Relaxed structures: Li4UO5

Biaxial strain was applied to Li4UO5 in the (001) plane. Positive strain is tensile. The atoms and the rest of the lattice relaxed, so that the only stress is the imposed one.

Li4UO5 (I4/m), relaxed in r2SCAN (our DFT code):
{"group": "I4/m", "cell": {"a": 6.689, "c": 4.44}, "sites": [["Li", "8h", 0.081, 0.6853, 0.5], ["O", "2b", 0, 0, 0.5], ["O", "8h", 0.0869, 0.7112, 0], ["U", "2a", 0, 0, 0]]}

Li4UO5 (I4/m), relaxed in rev-vdW-DF2 (VASP):
{"group": "I4/m", "cell": {"a": 6.714, "c": 4.433}, "sites": [["Li", "8h", 0.0827, 0.6851, 0.5], ["O", "2b", 0, 0, 0.5], ["O", "8h", 0.0888, 0.7108, 0], ["U", "2a", 0, 0, 0]]}

Li4UO5 (I4/m), relaxed in N12 (VASP):
{"group": "I4/m", "cell": {"a": 6.66, "c": 4.408}, "sites": [["Li", "8h", 0.0801, 0.6853, 0.5], ["O", "2b", 0, 0, 0.5], ["O", "8h", 0.0867, 0.7113, 0], ["U", "2a", 0, 0, 0]]}

Li4UO5 (I4/m), relaxed in r2SCAN+rVV10+SOC (our DFT code):
{"group": "I4/m", "cell": {"a": 6.657, "c": 4.411}, "sites": [["Li", "8h", 0.0823, 0.6849, 0.5], ["O", "2b", 0, 0, 0.5], ["O", "8h", 0.089, 0.7108, 0], ["U", "2a", 0, 0, 0]]}

Li4UO5 (I4/m), +0.75% biaxial strain in the (001) plane, relaxed in r2SCAN (our DFT code):
{"group": "I4/m", "cell": {"a": 6.74, "c": 4.422}, "sites": [["Li", "8h", 0.0801, 0.6841, 0.5], ["O", "2b", 0, 0, 0.5], ["O", "8h", 0.0847, 0.7122, 0], ["U", "2a", 0, 0, 0]]}

Li4UO5 (I4/m), +0.75% biaxial strain in the (001) plane, relaxed in PBEsol (our DFT code):
{"group": "I4/m", "cell": {"a": 6.733, "c": 4.395}, "sites": [["Li", "8h", 0.0834, 0.6847, 0.5], ["O", "2b", 0, 0, 0.5], ["O", "8h", 0.0864, 0.7127, 0], ["U", "2a", 0, 0, 0]]}

Li4UO5 (I4/m), +0.75% biaxial strain in the (001) plane, relaxed in rev-vdW-DF2 (VASP):
{"group": "I4/m", "cell": {"a": 6.764, "c": 4.416}, "sites": [["Li", "8h", 0.0821, 0.684, 0.5], ["O", "2b", 0, 0, 0.5], ["O", "8h", 0.0867, 0.7118, 0], ["U", "2a", 0, 0, 0]]}

Li4UO5 (I4/m), +0.75% biaxial strain in the (001) plane, relaxed in N12 (VASP):
{"group": "I4/m", "cell": {"a": 6.711, "c": 4.39}, "sites": [["Li", "8h", 0.0786, 0.6839, 0.5], ["O", "2b", 0, 0, 0.5], ["O", "8h", 0.084, 0.7122, 0], ["U", "2a", 0, 0, 0]]}

Li4UO5 (I4/m), +0.75% biaxial strain in the (001) plane, relaxed in r2SCAN+rVV10+SOC (our DFT code):
{"group": "I4/m", "cell": {"a": 6.706, "c": 4.394}, "sites": [["Li", "8h", 0.0818, 0.6837, 0.5], ["O", "2b", 0, 0, 0.5], ["O", "8h", 0.087, 0.7119, 0], ["U", "2a", 0, 0, 0]]}

Li4UO5 (I4/m), +0.75% biaxial strain in the (001) plane, relaxed in HSE06 (our DFT code):
{"group": "I4/m", "cell": {"a": 6.731, "c": 4.424}, "sites": [["Li", "8h", 0.0766, 0.6846, 0.5], ["O", "2b", 0, 0, 0.5], ["O", "8h", 0.08, 0.7141, 0], ["U", "2a", 0, 0, 0]]}

Li4UO5 (I4/m), +1.5% biaxial strain in the (001) plane, relaxed in r2SCAN (our DFT code):
{"group": "I4/m", "cell": {"a": 6.79, "c": 4.405}, "sites": [["Li", "8h", 0.0791, 0.6829, 0.5], ["O", "2b", 0, 0, 0.5], ["O", "8h", 0.0821, 0.7131, 0], ["U", "2a", 0, 0, 0]]}

Li4UO5 (I4/m), +1.5% biaxial strain in the (001) plane, relaxed in PBEsol (our DFT code):
{"group": "I4/m", "cell": {"a": 6.783, "c": 4.379}, "sites": [["Li", "8h", 0.0831, 0.6836, 0.5], ["O", "2b", 0, 0, 0.5], ["O", "8h", 0.0843, 0.7138, 0], ["U", "2a", 0, 0, 0]]}

Li4UO5 (I4/m), +1.5% biaxial strain in the (001) plane, relaxed in rev-vdW-DF2 (VASP):
{"group": "I4/m", "cell": {"a": 6.815, "c": 4.4}, "sites": [["Li", "8h", 0.0814, 0.6828, 0.5], ["O", "2b", 0, 0, 0.5], ["O", "8h", 0.0845, 0.7128, 0], ["U", "2a", 0, 0, 0]]}

Li4UO5 (I4/m), +1.5% biaxial strain in the (001) plane, relaxed in N12 (VASP):
{"group": "I4/m", "cell": {"a": 6.761, "c": 4.373}, "sites": [["Li", "8h", 0.0771, 0.6827, 0.5], ["O", "2b", 0, 0, 0.5], ["O", "8h", 0.0811, 0.713, 0], ["U", "2a", 0, 0, 0]]}

Li4UO5 (I4/m), +1.5% biaxial strain in the (001) plane, relaxed in r2SCAN+rVV10+SOC (our DFT code):
{"group": "I4/m", "cell": {"a": 6.756, "c": 4.377}, "sites": [["Li", "8h", 0.0813, 0.6826, 0.5], ["O", "2b", 0, 0, 0.5], ["O", "8h", 0.0849, 0.7129, 0], ["U", "2a", 0, 0, 0]]}

Li4UO5 (I4/m), +1.5% biaxial strain in the (001) plane, relaxed in HSE06 (our DFT code):
{"group": "I4/m", "cell": {"a": 6.781, "c": 4.408}, "sites": [["Li", "8h", 0.0744, 0.6833, 0.5], ["O", "2b", 0, 0, 0.5], ["O", "8h", 0.0766, 0.7149, 0], ["U", "2a", 0, 0, 0]]}

Li4UO5 (I4/m), +2.25% biaxial strain in the (001) plane, relaxed in r2SCAN (our DFT code):
{"group": "I4/m", "cell": {"a": 6.84, "c": 4.389}, "sites": [["Li", "8h", 0.0775, 0.6816, 0.5], ["O", "2b", 0, 0, 0.5], ["O", "8h", 0.0792, 0.714, 0], ["U", "2a", 0, 0, 0]]}

Li4UO5 (I4/m), +2.25% biaxial strain in the (001) plane, relaxed in PBEsol (our DFT code):
{"group": "I4/m", "cell": {"a": 6.833, "c": 4.363}, "sites": [["Li", "8h", 0.0827, 0.6826, 0.5], ["O", "2b", 0, 0, 0.5], ["O", "8h", 0.082, 0.7148, 0], ["U", "2a", 0, 0, 0]]}

Li4UO5 (I4/m), +2.25% biaxial strain in the (001) plane, relaxed in rev-vdW-DF2 (VASP):
{"group": "I4/m", "cell": {"a": 6.865, "c": 4.384}, "sites": [["Li", "8h", 0.0805, 0.6817, 0.5], ["O", "2b", 0, 0, 0.5], ["O", "8h", 0.082, 0.7138, 0], ["U", "2a", 0, 0, 0]]}

Li4UO5 (I4/m), +2.25% biaxial strain in the (001) plane, relaxed in N12 (VASP):
{"group": "I4/m", "cell": {"a": 6.811, "c": 4.357}, "sites": [["Li", "8h", 0.075, 0.6814, 0.5], ["O", "2b", 0, 0, 0.5], ["O", "8h", 0.0778, 0.7138, 0], ["U", "2a", 0, 0, 0]]}

Li4UO5 (I4/m), +2.25% biaxial strain in the (001) plane, relaxed in r2SCAN+rVV10+SOC (our DFT code):
{"group": "I4/m", "cell": {"a": 6.806, "c": 4.362}, "sites": [["Li", "8h", 0.0806, 0.6815, 0.5], ["O", "2b", 0, 0, 0.5], ["O", "8h", 0.0826, 0.7139, 0], ["U", "2a", 0, 0, 0]]}

Li4UO5 (I4/m), +2.25% biaxial strain in the (001) plane, relaxed in HSE06 (our DFT code):
{"group": "I4/m", "cell": {"a": 6.831, "c": 4.397}, "sites": [["Li", "8h", 0.069, 0.6819, 0.5], ["O", "2b", 0, 0, 0.5], ["O", "8h", 0.0711, 0.7152, 0], ["U", "2a", 0, 0, 0]]}

Li4UO5 (I4/m), +2.25% biaxial strain in the (001) plane, other dimensions held, relaxed in r2SCAN (our DFT code):
{"group": "I4/m", "cell": {"a": 6.84, "c": 4.44}, "sites": [["Li", "8h", 0.0746, 0.6828, 0.5], ["O", "2b", 0, 0, 0.5], ["O", "8h", 0.0772, 0.7139, 0], ["U", "2a", 0, 0, 0]]}

Li4UO5 (I4/m), +2.25% biaxial strain in the (001) plane, other dimensions held, relaxed in PBEsol (our DFT code):
{"group": "I4/m", "cell": {"a": 6.833, "c": 4.412}, "sites": [["Li", "8h", 0.0806, 0.6838, 0.5], ["O", "2b", 0, 0, 0.5], ["O", "8h", 0.0806, 0.7148, 0], ["U", "2a", 0, 0, 0]]}

Li4UO5 (I4/m), +2.25% biaxial strain in the (001) plane, other dimensions held, relaxed in rev-vdW-DF2 (VASP):
{"group": "I4/m", "cell": {"a": 6.865, "c": 4.433}, "sites": [["Li", "8h", 0.0784, 0.6829, 0.5], ["O", "2b", 0, 0, 0.5], ["O", "8h", 0.0806, 0.7138, 0], ["U", "2a", 0, 0, 0]]}

Li4UO5 (I4/m), +2.25% biaxial strain in the (001) plane, other dimensions held, relaxed in N12 (VASP):
{"group": "I4/m", "cell": {"a": 6.811, "c": 4.408}, "sites": [["Li", "8h", 0.0726, 0.6826, 0.5], ["O", "2b", 0, 0, 0.5], ["O", "8h", 0.076, 0.7138, 0], ["U", "2a", 0, 0, 0]]}

Li4UO5 (I4/m), +2.25% biaxial strain in the (001) plane, other dimensions held, relaxed in r2SCAN+rVV10+SOC (our DFT code):
{"group": "I4/m", "cell": {"a": 6.806, "c": 4.411}, "sites": [["Li", "8h", 0.0784, 0.6827, 0.5], ["O", "2b", 0, 0, 0.5], ["O", "8h", 0.0811, 0.7139, 0], ["U", "2a", 0, 0, 0]]}

Li4UO5 (I4/m), +2.25% biaxial strain in the (001) plane, other dimensions held, relaxed in HSE06 (our DFT code):
{"group": "I4/m", "cell": {"a": 6.831, "c": 4.443}, "sites": [["Li", "8h", 0.0641, 0.6828, 0.5], ["O", "2b", 0, 0, 0.5], ["O", "8h", 0.0676, 0.7149, 0], ["U", "2a", 0, 0, 0]]}
